Relaxed structures: Zn2STe

A uniaxial stress strained Zn2STe along [0001]. Positive strain is tensile. Indices refer to the conventional cell of the ordered crystal (R3m). On the cubic axes of the simpler crystal in which S and Te aren't told apart, [0001] is of the type <111>. The atoms and the rest of the lattice relaxed, so that the only stress is the imposed one.

Zn2STe (R3m), relaxed in PBE+U (VASP):
{"group": "R3m", "cell": {"a": 4.1, "c": 20.096}, "sites": [["S", "3a", 0, 0, 0.1247], ["Te", "3a", 0, 0, 0.6263], ["Zn", "3a", 0, 0, 0.2407], ["Zn", "3a", 0, 0, 0.7584]]}

Zn2STe (R3m), relaxed in LDA (SIESTA):
{"group": "R3m", "cell": {"a": 4.027, "c": 19.835}, "sites": [["S", "3a", 0, 0, 0.8761], ["Te", "3a", 0, 0, 0.3731], ["Zn", "3a", 0, 0, 0.2405], ["Zn", "3a", 0, 0, 0.7603]]}

Zn2STe (R3m), -0.5% uniaxial strain along [0001], relaxed in PBEsol (Quantum ESPRESSO):
{"group": "R3m", "cell": {"a": 4.049, "c": 19.753}, "sites": [["S", "3a", 0, 0, 0.8759], ["Te", "3a", 0, 0, 0.3736], ["Zn", "3a", 0, 0, 0.241], ["Zn", "3a", 0, 0, 0.7595]]}

Zn2STe (R3m), -0.5% uniaxial strain along [0001], relaxed in PBE+U (VASP):
{"group": "R3m", "cell": {"a": 4.105, "c": 19.993}, "sites": [["S", "3a", 0, 0, 0.1245], ["Te", "3a", 0, 0, 0.6261], ["Zn", "3a", 0, 0, 0.2408], ["Zn", "3a", 0, 0, 0.7586]]}

Zn2STe (R3m), -0.5% uniaxial strain along [0001], relaxed in LDA (SIESTA):
{"group": "R3m", "cell": {"a": 4.033, "c": 19.736}, "sites": [["S", "3a", 0, 0, 0.1237], ["Te", "3a", 0, 0, 0.6267], ["Zn", "3a", 0, 0, 0.2399], ["Zn", "3a", 0, 0, 0.7597]]}

Zn2STe (R3m), -1% uniaxial strain along [0001], relaxed in PBEsol (Quantum ESPRESSO):
{"group": "R3m", "cell": {"a": 4.055, "c": 19.654}, "sites": [["S", "3a", 0, 0, 0.1239], ["Te", "3a", 0, 0, 0.6262], ["Zn", "3a", 0, 0, 0.2408], ["Zn", "3a", 0, 0, 0.7591]]}

Zn2STe (R3m), -1% uniaxial strain along [0001], relaxed in PBE+U (VASP):
{"group": "R3m", "cell": {"a": 4.11, "c": 19.893}, "sites": [["S", "3a", 0, 0, 0.1243], ["Te", "3a", 0, 0, 0.626], ["Zn", "3a", 0, 0, 0.241], ["Zn", "3a", 0, 0, 0.7588]]}

Zn2STe (R3m), -1% uniaxial strain along [0001], relaxed in LDA (SIESTA):
{"group": "R3m", "cell": {"a": 4.038, "c": 19.637}, "sites": [["S", "3a", 0, 0, 0.1234], ["Te", "3a", 0, 0, 0.6266], ["Zn", "3a", 0, 0, 0.24], ["Zn", "3a", 0, 0, 0.76]]}

Zn2STe (R3m), -1.5% uniaxial strain along [0001], relaxed in PBEsol (Quantum ESPRESSO):
{"group": "R3m", "cell": {"a": 4.06, "c": 19.554}, "sites": [["S", "3a", 0, 0, 0.8764], ["Te", "3a", 0, 0, 0.3739], ["Zn", "3a", 0, 0, 0.2406], ["Zn", "3a", 0, 0, 0.7591]]}

Zn2STe (R3m), -1.5% uniaxial strain along [0001], relaxed in PBE+U (VASP):
{"group": "R3m", "cell": {"a": 4.115, "c": 19.792}, "sites": [["S", "3a", 0, 0, 0.1241], ["Te", "3a", 0, 0, 0.6258], ["Zn", "3a", 0, 0, 0.2411], ["Zn", "3a", 0, 0, 0.759]]}

Zn2STe (R3m), -1.5% uniaxial strain along [0001], relaxed in LDA (SIESTA):
{"group": "R3m", "cell": {"a": 4.044, "c": 19.538}, "sites": [["S", "3a", 0, 0, 0.1232], ["Te", "3a", 0, 0, 0.6264], ["Zn", "3a", 0, 0, 0.2402], ["Zn", "3a", 0, 0, 0.7602]]}

Zn2STe (R3m), -1.5% uniaxial strain along [0001], other dimensions held, relaxed in PBEsol (Quantum ESPRESSO):
{"group": "R3m", "cell": {"a": 4.044, "c": 19.554}, "sites": [["S", "3a", 0, 0, 0.1236], ["Te", "3a", 0, 0, 0.6263], ["Zn", "3a", 0, 0, 0.2408], ["Zn", "3a", 0, 0, 0.7593]]}

Zn2STe (R3m), -1.5% uniaxial strain along [0001], other dimensions held, relaxed in PBE+U (VASP):
{"group": "R3m", "cell": {"a": 4.1, "c": 19.792}, "sites": [["S", "3a", 0, 0, 0.1241], ["Te", "3a", 0, 0, 0.626], ["Zn", "3a", 0, 0, 0.241], ["Zn", "3a", 0, 0, 0.7589]]}

Zn2STe (R3m), -1.5% uniaxial strain along [0001], other dimensions held, relaxed in LDA (SIESTA):
{"group": "R3m", "cell": {"a": 4.027, "c": 19.538}, "sites": [["S", "3a", 0, 0, 0.8768], ["Te", "3a", 0, 0, 0.3734], ["Zn", "3a", 0, 0, 0.2398], ["Zn", "3a", 0, 0, 0.7599]]}
